Crystal record: SrMgPd (Pnma)

The starting structure is a calculated one from the Materials Cloud three-dimensional crystals database, as copied in the data set Massive Atomic Diversity.

Method
r2SCAN: meta-GGA DFT (our DFT code), gave the structure
PBEsol: plane-wave DFT (our DFT code), relaxed for itself
PET-MAD-S 1.6: machine-learned potential, relaxed for itself

Computing times, on virtual CPUs of a shared AMD EPYC server
Method | k-points | One run
r2SCAN (our DFT code) | 5×8×4 | 1.9 min on 1 CPU
r2SCAN (VASP) | 5×8×4 | not given
PBEsol (our DFT code) | 5×8×4 | 78 s on 1 CPU
mBEEF (VASP) | 5×8×4 | not given
r2SCAN+D3(BJ)-ATM (our DFT code) | 5×8×4 | 45 s on 2 CPUs
HSE06 (our DFT code) | 5×8×4 | 57 s on 8 CPUs
PET-MAD-S 1.6 | n/a | under 1 s on 1 CPU
One run is the wall time to compute the 12-atom cell from scratch, at fixed geometry with those k-points, plus any analysis of its bands, orbitals and charges, which differs between methods.

The density of states is a broadened average over interpolated bands, and can be 20% or more from the value at the Fermi level itself.

Structure
The crystal is orthorhombic (Pnma). Its primitive cell in fractional coordinates:
a, b, c = 7.597, 4.5, 8.754 Å; α, β, γ = 90°, 90°, 90°
Mg 0.6355 0.25 0.0598
Mg 0.3645 0.75 0.9402
Mg 0.8645 0.75 0.5598
Mg 0.1355 0.25 0.4402
Sr 0.529 0.25 0.6782
Sr 0.471 0.75 0.3218
Sr 0.971 0.75 0.1782
Sr 0.029 0.25 0.8218
Pd 0.7799 0.25 0.3816
Pd 0.2201 0.75 0.6184
Pd 0.7201 0.75 0.8816
Pd 0.2799 0.25 0.1184

Properties
Formation energy (eV/atom): r2SCAN gives −0.540, PBEsol gives −0.518, PET-MAD-S 1.6 gives −0.558
Volume per atom (Å³): r2SCAN gives 24.94, PBEsol gives 24.12, PET-MAD-S 1.6 gives 25.00
Bulk modulus (GPa): PBEsol gives 47, PET-MAD-S 1.6 gives 43
Density of states within 0.4 eV of E_F (states/eV per atom): r2SCAN gives 0.42, PBEsol gives 0.43
Shear modulus (GPa): PBEsol gives 23, PET-MAD-S 1.6 gives 21
Debye temperature from elasticity (K): PBEsol gives 247, PET-MAD-S 1.6 gives 237

It has no band gap in r2SCAN. It has none in HSE06 either.

Stability
At 0 K, PBEsol finds no imaginary vibration at the zone centre.